Trigonal CaMg2S3 from first principles

The starting structure is a calculated one from the Open Quantum Materials Database.

HSE06: hybrid DFT (VASP), gave the structure
r2SCAN: meta-GGA DFT (VASP), relaxed for itself
RPA@r2SCAN: random-phase approximation (VASP), at the HSE06 geometry

Computing times, on virtual CPUs of a shared Intel Xeon server
Method | k-points | One run
HSE06 (VASP) | 4×4×2 | 3.7 min on 1 CPU
r2SCAN (VASP) | 8×8×3 | 67 s on 1 CPU
SCAN (VASP) | 8×8×3 | 1.8 min on 1 CPU
TASK (VASP) | 8×8×3 | 1.7 min on 1 CPU
DD-RSH-CAM (VASP) | 4×4×2 | 3 min on 1 CPU
RPA@r2SCAN (VASP) | n/a | 36 min on 16 CPUs
One run is the wall time to compute the 6-atom cell from scratch, at fixed geometry with those k-points, plus any analysis of its bands, orbitals and charges, which differs between methods. One run of DD-RSH-CAM (VASP) leaves out the run for its permittivity. Semilocal runs correct the energies, forces and stresses of HSE06 (VASP) for a coarse k-mesh, and a single run's time leaves them out. The RPA's time for a cell covers about twenty starts of its program, on the primitive cell and several k-meshes, which count as one run.

The formation energy's elemental references include the S8 molecule. The RPA's numerical error is about 5 meV per atom in a crystal with a clear gap and 15 in one without, or at times three times that, so it doesn't resolve smaller differences. The HSE06 k-mesh is coarse, which can put its gap about 0.05 eV off.

Band gap (eV): HSE06 gives 3.86, r2SCAN gives 3.27
Formation energy (eV/atom): HSE06 gives −1.782, r2SCAN gives −1.912, RPA@r2SCAN gives −2.031
Volume per atom (Å³): HSE06 gives 19.26, r2SCAN gives 19.31
Harmonic-mean electron mass (m_e): HSE06 gives 0.452, r2SCAN gives 0.492
Harmonic-mean hole mass (m_e): HSE06 gives 0.51, r2SCAN gives 0.55

In HSE06 the gap is indirect; the valence edge is mainly S p; the conduction edge is mainly Ca d.

At 0 K, the machine-learned potential PET-OMat-S+D3(BJ) finds no imaginary vibration in a supercell of 24 atoms.

The crystal is trigonal (P-3m1). Its primitive cell in POSCAR format:
CaMg2S3
1.0
3.7894 0 0
-1.8947 3.2817 0
0 0 9.2911
Mg S Ca
2 3 1
Direct
0.3333 0.6667 0.3412
0.6667 0.3333 0.6588
0 0 0.5
0.3333 0.6667 0.814
0.6667 0.3333 0.186
0 0 0

Ca has 6 S at 2.79 Å; Mg has 6 S at 2.62 to 2.64 Å.